Relaxed structures: InGaAlAs3

A uniaxial stress strained InGaAlAs3 along [010]. Positive strain is tensile. Indices refer to the conventional cell of the ordered crystal (Imm2). On the tetragonal axes of the simpler crystal in which Al and Ga aren't told apart, [010] is of the type <100>. The atoms and the rest of the lattice relaxed, so that the only stress is the imposed one.

InGaAlAs3 (Imm2), -0.5% uniaxial strain along [010], relaxed in PBE (GPAW):
{"group": "Imm2", "cell": {"a": 4.145, "b": 4.161, "c": 17.719}, "sites": [["Al", "2a", 0, 0, 0.663], ["As", "2b", 0, 0.5, 0.2409], ["As", "2b", 0, 0.5, 0.5845], ["As", "2b", 0, 0.5, 0.9247], ["Ga", "2a", 0, 0, 0.004], ["In", "2a", 0, 0, 0.3329]]}

InGaAlAs3 (Imm2), -1% uniaxial strain along [010], relaxed in PBE (GPAW):
{"group": "Imm2", "cell": {"a": 4.124, "b": 4.161, "c": 17.761}, "sites": [["Al", "2a", 0, 0, 0.6629], ["As", "2b", 0, 0.5, 0.2411], ["As", "2b", 0, 0.5, 0.5846], ["As", "2b", 0, 0.5, 0.9248], ["Ga", "2a", 0, 0, 0.0038], ["In", "2a", 0, 0, 0.3327]]}

InGaAlAs3 (Imm2), -1.5% uniaxial strain along [010], relaxed in PBE (GPAW):
{"group": "Imm2", "cell": {"a": 4.104, "b": 4.162, "c": 17.802}, "sites": [["Al", "2a", 0, 0, 0.6628], ["As", "2b", 0, 0.5, 0.2412], ["As", "2b", 0, 0.5, 0.5847], ["As", "2b", 0, 0.5, 0.9249], ["Ga", "2a", 0, 0, 0.0037], ["In", "2a", 0, 0, 0.3326]]}

InGaAlAs3 (Imm2), -1.5% uniaxial strain along [010], other dimensions held, relaxed in PBE (GPAW):
{"group": "Imm2", "cell": {"a": 4.104, "b": 4.16, "c": 17.677}, "sites": [["Al", "2a", 0, 0, 0.6628], ["As", "2b", 0, 0.5, 0.2412], ["As", "2b", 0, 0.5, 0.5847], ["As", "2b", 0, 0.5, 0.925], ["Ga", "2a", 0, 0, 0.0037], ["In", "2a", 0, 0, 0.3326]]}
